HfTi2VO8 (P-4m2)

The starting structure is that of TiO2 (I4_1/amd), with 1/4 of the Ti replaced by Hf and 1/4 of the Ti replaced by V in one ordered arrangement.

The geometry is from PBEsol (VASP, 520 eV cutoff) under symmetry constraints. Values from the machine-learned potential PET-OMat-S follow a separate relaxation.

Computing times, on virtual CPUs of a shared Intel Xeon server
Method | k-points | One run
PBEsol (VASP) | 9×9×4 | 3.1 min on 4 CPUs
LAK (VASP) | 9×9×4 | 10 min on 4 CPUs
PET-OMat-S | n/a | under 1 s on 1 CPU
One run is the wall time to compute the 12-atom cell from scratch, at fixed geometry with those k-points, plus any analysis of its bands, orbitals and charges, which differs between methods.

A machine-learned potential finds that this structure, once disturbed, distorts and gains at least 7 meV per atom. PBEsol often misses the gap of magnetic compounds like this one. The density of states is a broadened average over interpolated bands, and can be 20% or more from the value at the Fermi level itself. Bulk HfTi2VO8 was computed with parallel spins. At its relaxed geometry under PBEsol, one antiparallel start ends about 65 meV per magnetic atom higher, and no other order was tried.

The crystal is tetragonal (P-4m2). Its primitive cell in JSON:
{"lattice_angstrom": [[-3.8105, 0.0, 0.0], [0.0, -3.8105, 0.0], [0.0, 0.0, 9.6939]], "species": ["O", "O", "O", "O", "O", "O", "O", "O", "Ti", "Ti", "V", "Hf"], "fractional": [[0.5, 0.5, 0.2225], [0.5, 0.0, 0.9397], [0.5, 0.5, 0.7775], [0.5, 0.0, 0.5301], [0.0, 0.0, 0.6975], [0.0, 0.5, 0.4699], [0.0, 0.0, 0.3025], [0.0, 0.5, 0.0603], [0.5, 0.0, 0.7344], [0.0, 0.5, 0.2656], [0.0, 0.0, 0.5], [0.5, 0.5, 0.0]]}

Formation energy (eV/atom): PBEsol gives −3.067
Spin moment per atom (μB): PBEsol gives 0.08
Volume per atom (Å³): PBEsol gives 11.73, PET-OMat-S gives 12.28
Density of states within 0.4 eV of E_F (states/eV per atom): PBEsol gives 0.26

It has no band gap in PBEsol, and the states at the Fermi level are mainly V d.

At 0 K, PET-OMat-S finds it unstable, with imaginary vibration at the zone centre (down to 71i cm⁻¹).